Monoclinic KMnP2S7 from first principles

KMnP2S7 was modelled from KCrP2S7 (C2) by replacing Cr by Mn.

PBE: plane-wave DFT, gave the structure
PET-OMat-S: machine-learned potential, relaxed for itself
r2SCAN: meta-GGA DFT, at the PBE geometry

Computing times, on virtual CPUs of a shared Intel Xeon (Granite Rapids) server
Method | k-points | One run
PBE | 5×5×5 | 4.8 min on 2 CPUs
r2SCAN | 5×5×5 | 3.6 min on 2 CPUs
HSE06 | 3×3×3 | 8 min on 2 CPUs
PET-OMat-S | n/a | under 1 s on 1 CPU
One run is the wall time to compute the 11-atom cell from scratch, at fixed geometry with those k-points, plus any analysis of its bands, orbitals and charges, which differs between methods.

The density of states is a broadened average over interpolated bands, and can be 20% or more from the value at the Fermi level itself. The formation energy's elemental references include antiferromagnetic fcc Mn, orthorhombic P and the S8 molecule. Bulk KMnP2S7 was computed with parallel spins. At its relaxed geometry under PBE, the lower of two antiparallel starts ends within 15 meV per magnetic atom, so the true order is left open.

Property | PBE | PET-OMat-S | r2SCAN
Formation energy (eV/atom) | −0.517 | −0.531 | n/a
Spin moment per atom (μB) | 0.36 | n/a | 0.36
Volume per atom (Å³) | 25.39 | 24.87 | n/a
Bulk modulus (GPa) | n/a | 14 | n/a
Density of states within 0.4 eV of E_F (states/eV per atom) | 0.17 | n/a | 0.13

It has no band gap in PBE, and the states at the Fermi level are mainly S p and Mn d.

At 0 K, PET-OMat-S finds no imaginary vibration at the zone centre.

data_KMnP2S7
_symmetry_space_group_name_H-M 'C2'
_symmetry_Int_Tables_number 5
_cell_length_a 8.683
_cell_length_b 9.93
_cell_length_c 6.549
_cell_angle_alpha 90
_cell_angle_beta 98.45
_cell_angle_gamma 90
loop_
_atom_site_label
_atom_site_fract_x
_atom_site_fract_y
_atom_site_fract_z
P1 0.2032 0.1548 0.0724
S1 0 0.0274 0
S2 0.1531 0.3227 0.2228
S3 0.345 0.028 0.2646
S4 0.1885 0.6689 0.1809
K1 0 0.9055 0.5
Mn1 0 0.5026 0